CoNbO3 (R-3)

This crystal was built from MnNbO3 (R-3) by replacing Mn by Cu, then replacing Cu by Co.

VASP relaxed the cell in PBEsol, with PBE PAW potentials (O, Co, Nb_sv), a 520 eV cutoff, Gaussian smearing of 0.1 eV. That geometry also served for rMS-RPBEl (VASP).

Computing times, on virtual CPUs of a shared AMD EPYC server
Method | k-points | One run
PBEsol (VASP) | 8×8×8 | 3.5 min on 8 CPUs
rMS-RPBEl (VASP) | 8×8×8 | 7.4 min on 16 CPUs
One run is the wall time to compute the 10-atom cell from scratch, at fixed geometry with those k-points, plus any analysis of its bands, orbitals and charges, which differs between methods.

Optical values are for the mean permittivity over polarisations, from direct transitions, broadened by 0.1 eV or more, and lack excitons, local fields and phonons. They have a k-mesh of their own (12×12×12), which can leave them a few per cent off. Where d or f shells are partly filled, semilocal DFT can put their empty levels several eV too low, or make an insulator a metal, and the spectrum is then far off. In tests on known crystals, the index and extinction at 193 nm were typically 0.1 off, and at times 0.6. rMS-RPBEl is a regularised meta-GGA “made simple”, meant for molecules on metals. rMS-RPBEl typically makes a semiconductor's gap 0.8 eV too narrow. Bulk CoNbO3 was computed with parallel spins. At its relaxed geometry under PBEsol, one antiparallel start ends about 20 meV per magnetic atom lower, so the moment, gap and stability given are not the ground state's.

data_CoNbO3
_symmetry_space_group_name_H-M 'R-3'
_symmetry_Int_Tables_number 148
_cell_length_a 5.201
_cell_length_b 5.201
_cell_length_c 13.547
_cell_angle_alpha 90
_cell_angle_beta 90
_cell_angle_gamma 120
loop_
_atom_site_label
_atom_site_fract_x
_atom_site_fract_y
_atom_site_fract_z
O1 0.0099 0.327 0.2512
Co1 0 0 0.1562
Nb1 0 0 0.3465

Nb has 6 O at 1.96 to 2.12 Å; Co has 6 O at 2.06 to 2.11 Å.

Property | Method and value
Band gap (eV) | PBEsol gives 0.00, rMS-RPBEl gives 0.33
Formation energy (eV/atom) | PBEsol gives −1.880
Spin moment per atom (μB) | PBEsol gives 0.40, rMS-RPBEl gives 0.40
Volume per atom (Å³) | PBEsol gives 10.58
Reflectance at 589 nm (%) | PBEsol gives 44.8
Refractive index at 589 nm | PBEsol gives 2.57
Extinction coefficient at 193 nm | PBEsol gives 1.45

It has no band gap in PBEsol. PBEsol+DMFT in the program w2dynamics has no result, as it moved more charge than its fixed density allows.